Relaxed structures from a DFT study of Hf on B's site in BAs (F-43m)

They can include metastable forms and reference structures, such as a clean host or a free molecule. Learned potentials proposed many of the starting structures, and made any amorphous part.

A periodic cell (As27B26Hf, atomic moments summing to 0.5 μB), relaxed in DD-RSH-CAM:
54
Lattice="-7.1767 0 7.1767 0 7.1767 7.1767 -7.1767 7.1767 0" pbc="T T T"
Hf -0.874 0.874 0.853
As -3.566 3.568 3.547
As -5.956 5.96 3.549
As -8.33 8.354 3.616
B -2.382 2.38 4.763
B -9.545 4.772 4.774
B -4.764 4.764 4.763
B -7.136 7.142 4.774
As -5.956 3.56 5.95
As -3.565 5.956 5.944
As -8.35 5.967 5.959
As -10.748 8.357 5.955
As -5.963 8.357 5.956
As -8.353 10.75 5.951
B -7.131 4.779 7.145
B -4.783 7.133 7.138
B -9.597 11.889 7.149
B -9.546 7.167 7.159
B -7.163 9.549 7.158
B -11.886 9.601 7.155
As -8.318 3.629 8.333
As -10.747 5.962 8.333
As -5.96 5.961 8.35
As -3.646 8.33 8.32
As -8.356 8.359 8.35
As -5.954 10.748 8.331
As -10.753 10.761 8.351
As -8.438 12.883 8.448
As -12.898 8.445 8.451
B -9.554 4.764 9.538
B -7.159 7.162 9.545
B -4.765 9.557 9.542
B -11.879 7.146 9.595
B -14.258 9.626 9.614
B -9.55 9.555 9.552
B -7.134 11.877 9.59
B -11.943 11.96 9.567
B -9.621 14.277 9.592
As -8.352 5.955 10.729
As -10.751 8.355 10.745
As -5.949 8.352 10.728
As -8.346 10.753 10.743
As -13.133 10.811 10.806
As -10.795 13.151 10.806
B -9.595 7.145 11.872
B -7.136 9.591 11.866
B -11.941 9.558 11.954
B -14.332 11.996 11.992
B -11.991 14.335 11.995
As -8.439 8.449 12.836
As -10.781 10.794 13.137
As -13.262 13.262 13.248
B -9.587 9.572 14.234
B -11.991 11.997 14.31

A periodic cell (As27B26Hf, charge -3), relaxed in DD-RSH-CAM:
54
Lattice="-7.1767 0 7.1767 0 7.1767 7.1767 -7.1767 7.1767 0" pbc="T T T"
Hf -6.073 6.001 1.18
As -3.616 3.618 3.551
As -8.382 8.37 3.563
As -5.848 6.147 3.729
B -2.413 2.407 4.763
B -9.598 4.793 4.809
B -4.776 4.808 4.798
B -7.199 7.196 4.798
As -8.391 10.788 5.95
As -5.994 3.6 5.959
As -8.392 5.998 5.966
As -3.598 5.995 5.95
As -10.783 8.387 5.967
As -6.011 8.38 5.95
B -11.904 4.834 7.104
B -2.479 4.778 7.14
B -7.216 9.533 7.119
B -4.792 2.426 7.192
B -7.188 4.802 7.172
B -9.552 7.217 7.164
B -4.804 7.19 7.164
As -8.547 13.105 8.331
As -8.384 3.595 8.365
As -10.624 6.048 8.35
As -5.994 6.003 8.364
As -8.389 8.405 8.358
As -3.591 8.387 8.355
As -13.192 8.491 8.384
As -6.121 10.59 8.356
As -10.782 10.775 8.353
B -7.431 11.744 9.431
B -7.175 2.447 9.6
B -9.555 4.809 9.571
B -4.797 4.803 9.569
B -7.189 7.202 9.567
B -2.43 7.157 9.574
B -9.554 9.62 9.581
B -4.808 9.571 9.56
B -11.865 7.304 9.692
As -8.388 6.009 10.767
As -10.706 8.44 10.793
As -5.988 8.401 10.768
As -13.175 10.801 10.776
As -8.39 10.767 10.807
As -10.775 13.18 10.766
B -7.18 4.818 11.937
B -4.784 7.184 11.925
B -9.555 7.233 11.987
B -11.974 9.599 11.973
B -7.222 9.566 11.991
As -13.241 13.27 13.021
As -8.288 8.297 13.233
As -10.777 10.773 13.186
B -9.553 9.558 14.32

A periodic cell (As27B26Hf, charge +2, atomic moments summing to 0.8 μB), relaxed in DD-RSH-CAM:
54
Lattice="-7.1767 0 7.1767 0 7.1767 7.1767 -7.1767 7.1767 0" pbc="T T T"
Hf -0.549 0.557 0.638
As -3.571 3.574 3.557
As -5.969 5.97 3.57
As -8.333 8.341 3.586
B -2.378 2.382 4.741
B -4.769 4.769 4.752
B -7.148 7.152 4.774
As -5.969 3.591 5.948
As -3.592 5.97 5.946
As -10.733 8.358 5.947
As -8.352 10.738 5.947
As -8.361 5.975 5.964
As -5.97 8.366 5.965
B -4.699 2.449 7.088
B -2.445 4.702 7.087
B -7.15 4.785 7.144
B -4.779 7.154 7.144
B -9.55 7.171 7.159
B -7.167 9.554 7.16
As -8.337 3.593 8.333
As -10.738 5.963 8.345
As -3.587 8.344 8.332
As -5.959 10.742 8.345
As -5.973 5.979 8.356
As -8.361 8.365 8.355
As -10.761 10.766 8.373
As -8.58 12.777 8.543
As -12.772 8.586 8.551
B -9.552 4.762 9.549
B -7.168 7.173 9.546
B -4.759 9.557 9.549
B -4.789 4.796 9.563
B -11.872 7.128 9.604
B -14.292 9.606 9.588
B -9.55 9.553 9.553
B -7.13 11.875 9.6
B -9.598 14.303 9.586
As -8.355 5.965 10.735
As -5.961 8.361 10.735
As -10.752 8.366 10.771
As -13.148 10.819 10.815
As -8.361 10.755 10.769
As -10.813 13.155 10.815
B -9.605 7.135 11.878
B -7.138 9.604 11.88
B -7.176 4.839 12
B -4.833 7.184 11.999
B -11.955 9.57 11.956
B -9.565 11.959 11.955
As -8.509 8.506 12.845
As -10.799 10.805 13.152
As -13.28 13.289 13.282
B -9.587 9.591 14.279
B -12.001 12.007 14.34

A periodic cell (As27B26Hf, charge -1, atomic moments summing to 1.1 μB), relaxed in DD-RSH-CAM:
54
Lattice="-7.1767 0 7.1767 0 7.1767 7.1767 -7.1767 7.1767 0" pbc="T T T"
Hf -1.051 1.08 1.047
As -3.565 3.593 3.547
As -5.96 5.99 3.551
As -8.358 8.356 3.694
B -2.385 2.412 4.778
B -9.548 4.789 4.762
B -4.763 4.792 4.762
B -7.13 7.166 4.788
As -5.954 3.58 5.944
As -8.347 5.987 5.949
As -3.555 5.989 5.949
As -10.747 8.375 5.94
As -8.347 10.781 5.944
As -5.958 8.382 5.951
B -7.126 4.817 7.131
B -4.789 7.163 7.134
B -11.888 9.596 7.146
B -9.546 7.186 7.153
B -7.161 9.576 7.154
B -9.571 11.925 7.157
As -8.342 3.735 8.309
As -10.759 5.991 8.333
As -5.956 5.986 8.341
As -8.353 8.379 8.345
As -3.694 8.365 8.316
As -10.745 10.77 8.336
As -5.961 10.783 8.332
As -12.961 8.401 8.35
As -8.357 12.997 8.353
B -9.562 4.815 9.55
B -4.768 4.786 9.542
B -7.156 7.183 9.544
B -9.549 9.574 9.548
B -4.785 9.586 9.547
B -11.903 7.191 9.575
B -14.251 9.654 9.586
B -7.16 11.928 9.578
B -9.621 14.3 9.618
As -8.35 5.982 10.738
As -10.745 8.377 10.74
As -5.952 8.374 10.734
As -8.348 10.765 10.741
As -13.139 10.814 10.773
As -10.789 13.154 10.771
B -9.569 7.189 11.893
B -11.942 9.58 11.94
B -7.152 9.587 11.891
B -14.309 11.998 11.966
B -11.963 14.336 11.961
As -8.334 8.361 12.949
As -10.78 10.81 13.128
As -13.222 13.255 13.197
B -9.597 9.636 14.239
B -11.978 12.006 14.294
